Relaxed structures: C8H18N2Te4

Biaxial strain was applied to C8H18N2Te4 in the (100) plane. Positive strain is tensile. The atoms and the rest of the lattice relaxed, so that the only stress is the imposed one.

C8H18N2Te4 (C2/m), relaxed in r2SCAN+D3(BJ):
{"group": "C2/m", "cell": {"a": 15.949, "b": 7.488, "c": 7.424, "beta": 93.3}, "sites": [["C", "4i", 0.1978, 0, 0.0941], ["C", "4i", 0.2417, 0.5, 0.0523], ["C", "8j", 0.042, 0.3351, 0.458], ["H", "4i", 0.1048, 0.5, 0.6487], ["H", "4i", 0.1326, 0, 0.0415], ["H", "4i", 0.1475, 0.5, 0.4458], ["H", "8j", 0.0354, 0.3308, 0.3109], ["H", "8j", 0.0793, 0.2216, 0.5079], ["H", "8j", 0.209, 0.1175, 0.1802], ["N", "4i", 0.0896, 0.5, 0.5084], ["Te", "4i", 0.1159, 0.5, 0.9816], ["Te", "4i", 0.2144, 0, 0.6835]]}

C8H18N2Te4 (C2/m), -1.5% biaxial strain in the (100) plane, relaxed in r2SCAN+D3(BJ):
{"group": "C2/m", "cell": {"a": 16.292, "b": 7.366, "c": 7.297, "beta": 94.0}, "sites": [["C", "4i", 0.2017, 0, 0.0911], ["C", "4i", 0.2395, 0.5, 0.0569], ["C", "8j", 0.0404, 0.3323, 0.4554], ["H", "4i", 0.1039, 0.5, 0.6475], ["H", "4i", 0.1377, 0, 0.0366], ["H", "4i", 0.1437, 0.5, 0.4407], ["H", "8j", 0.032, 0.3276, 0.3058], ["H", "8j", 0.0778, 0.2171, 0.5049], ["H", "8j", 0.2128, 0.1193, 0.179], ["N", "4i", 0.0876, 0.5, 0.5047], ["Te", "4i", 0.116, 0.5, 0.9832], ["Te", "4i", 0.2174, 0, 0.6733]]}

C8H18N2Te4 (C2/m), -1.5% biaxial strain in the (100) plane, relaxed in rVV10:
{"group": "C2/m", "cell": {"a": 15.998, "b": 7.366, "c": 7.382, "beta": 92.63}, "sites": [["C", "4i", 0.1971, 0, 0.1041], ["C", "4i", 0.243, 0.5, 0.0469], ["C", "8j", 0.0421, 0.3303, 0.4565], ["H", "4i", 0.1054, 0.5, 0.6473], ["H", "4i", 0.1315, 0, 0.0537], ["H", "4i", 0.1481, 0.5, 0.4407], ["H", "8j", 0.0358, 0.3243, 0.3078], ["H", "8j", 0.0798, 0.2149, 0.5075], ["H", "8j", 0.2085, 0.1203, 0.1911], ["N", "4i", 0.0899, 0.5, 0.5053], ["Te", "4i", 0.1158, 0.5, 0.9809], ["Te", "4i", 0.212, 0, 0.6854]]}

C8H18N2Te4 (C2/m), -0.75% biaxial strain in the (100) plane, relaxed in r2SCAN+D3(BJ):
{"group": "C2/m", "cell": {"a": 16.169, "b": 7.423, "c": 7.36, "beta": 93.93}, "sites": [["C", "4i", 0.2004, 0, 0.0897], ["C", "4i", 0.24, 0.5, 0.0567], ["C", "8j", 0.041, 0.3337, 0.4567], ["H", "4i", 0.1043, 0.5, 0.6483], ["H", "4i", 0.1361, 0, 0.0353], ["H", "4i", 0.1451, 0.5, 0.4437], ["H", "8j", 0.0332, 0.3292, 0.3083], ["H", "8j", 0.0783, 0.2192, 0.5063], ["H", "8j", 0.2115, 0.1184, 0.1769], ["N", "4i", 0.0884, 0.5, 0.5067], ["Te", "4i", 0.1157, 0.5, 0.9831], ["Te", "4i", 0.2166, 0, 0.6758]]}

C8H18N2Te4 (C2/m), -0.75% biaxial strain in the (100) plane, relaxed in rVV10:
{"group": "C2/m", "cell": {"a": 15.513, "b": 7.422, "c": 7.444, "beta": 91.22}, "sites": [["C", "4i", 0.1897, 0, 0.1184], ["C", "4i", 0.2485, 0.5, 0.0347], ["C", "8j", 0.0435, 0.3318, 0.4551], ["H", "4i", 0.1081, 0.5, 0.6423], ["H", "4i", 0.1221, 0, 0.0722], ["H", "4i", 0.1529, 0.5, 0.4354], ["H", "8j", 0.0373, 0.3263, 0.3078], ["H", "8j", 0.082, 0.217, 0.5039], ["H", "8j", 0.2016, 0.1195, 0.2039], ["N", "4i", 0.0927, 0.5, 0.5021], ["Te", "4i", 0.1177, 0.5, 0.9756], ["Te", "4i", 0.2047, 0, 0.7023]]}

C8H18N2Te4 (C2/m), +0.75% biaxial strain in the (100) plane, relaxed in r2SCAN+D3(BJ):
{"group": "C2/m", "cell": {"a": 15.841, "b": 7.535, "c": 7.47, "beta": 93.38}, "sites": [["C", "4i", 0.1961, 0, 0.0937], ["C", "4i", 0.2428, 0.5, 0.0514], ["C", "8j", 0.042, 0.3363, 0.4571], ["H", "4i", 0.1058, 0.5, 0.6459], ["H", "4i", 0.1305, 0, 0.041], ["H", "4i", 0.1482, 0.5, 0.4435], ["H", "8j", 0.0344, 0.3325, 0.311], ["H", "8j", 0.0798, 0.2232, 0.5053], ["H", "8j", 0.2073, 0.1167, 0.1793], ["N", "4i", 0.0902, 0.5, 0.5067], ["Te", "4i", 0.1162, 0.5, 0.9801], ["Te", "4i", 0.213, 0, 0.6858]]}

C8H18N2Te4 (C2/m), +1.5% biaxial strain in the (100) plane, relaxed in r2SCAN+D3(BJ):
{"group": "C2/m", "cell": {"a": 15.66, "b": 7.591, "c": 7.524, "beta": 93.04}, "sites": [["C", "4i", 0.1935, 0, 0.0956], ["C", "4i", 0.2444, 0.5, 0.0488], ["C", "8j", 0.0426, 0.3375, 0.4577], ["H", "4i", 0.1066, 0.5, 0.6454], ["H", "4i", 0.1272, 0, 0.0439], ["H", "4i", 0.1501, 0.5, 0.4441], ["H", "8j", 0.0355, 0.334, 0.3126], ["H", "8j", 0.0806, 0.2252, 0.5057], ["H", "8j", 0.2047, 0.1159, 0.1805], ["N", "4i", 0.0913, 0.5, 0.5073], ["Te", "4i", 0.1166, 0.5, 0.9789], ["Te", "4i", 0.2109, 0, 0.6907]]}

C8H18N2Te4 (C2/m), +1.5% biaxial strain in the (100) plane, relaxed in rVV10:
{"group": "C2/m", "cell": {"a": 15.069, "b": 7.591, "c": 7.613, "beta": 90.8}, "sites": [["C", "4i", 0.1828, 0, 0.1164], ["C", "4i", 0.2471, 0, 0.9668], ["C", "8j", 0.0453, 0.3357, 0.4575], ["H", "4i", 0.11, 0.5, 0.6429], ["H", "4i", 0.1133, 0, 0.0713], ["H", "4i", 0.1578, 0.5, 0.4403], ["H", "8j", 0.0406, 0.3311, 0.3133], ["H", "8j", 0.0842, 0.2231, 0.5061], ["H", "8j", 0.1947, 0.1169, 0.1998], ["N", "4i", 0.0956, 0.5, 0.5056], ["Te", "4i", 0.1187, 0.5, 0.9747], ["Te", "4i", 0.1988, 0, 0.7102]]}

C8H18N2Te4 (C2/m), +1.5% biaxial strain in the (100) plane, other dimensions held, relaxed in r2SCAN+D3(BJ):
{"group": "C2/m", "cell": {"a": 15.975, "b": 7.591, "c": 7.525, "beta": 93.43}, "sites": [["C", "4i", 0.1985, 0, 0.0866], ["C", "4i", 0.2404, 0.5, 0.0563], ["C", "8j", 0.0424, 0.3374, 0.4605], ["H", "4i", 0.1041, 0.5, 0.651], ["H", "4i", 0.1336, 0, 0.0332], ["H", "4i", 0.1477, 0.5, 0.4515], ["H", "8j", 0.0371, 0.3334, 0.3153], ["H", "8j", 0.0792, 0.2253, 0.5111], ["H", "8j", 0.2092, 0.1159, 0.1717], ["N", "4i", 0.0896, 0.5, 0.5124], ["Te", "4i", 0.115, 0.5, 0.9833], ["Te", "4i", 0.216, 0, 0.6824]]}

C8H18N2Te4 (C2/m), +1.5% biaxial strain in the (100) plane, other dimensions held, relaxed in rVV10:
{"group": "C2/m", "cell": {"a": 15.326, "b": 7.591, "c": 7.613, "beta": 90.98}, "sites": [["C", "4i", 0.1872, 0, 0.1104], ["C", "4i", 0.2493, 0.5, 0.0382], ["C", "8j", 0.0451, 0.3356, 0.46], ["H", "4i", 0.1077, 0.5, 0.6473], ["H", "4i", 0.119, 0, 0.064], ["H", "4i", 0.1556, 0.5, 0.4462], ["H", "8j", 0.0421, 0.3305, 0.3156], ["H", "8j", 0.0829, 0.2231, 0.5106], ["H", "8j", 0.1986, 0.1169, 0.194], ["N", "4i", 0.094, 0.5, 0.5098], ["Te", "4i", 0.1172, 0.5, 0.9776], ["Te", "4i", 0.2038, 0, 0.7045]]}
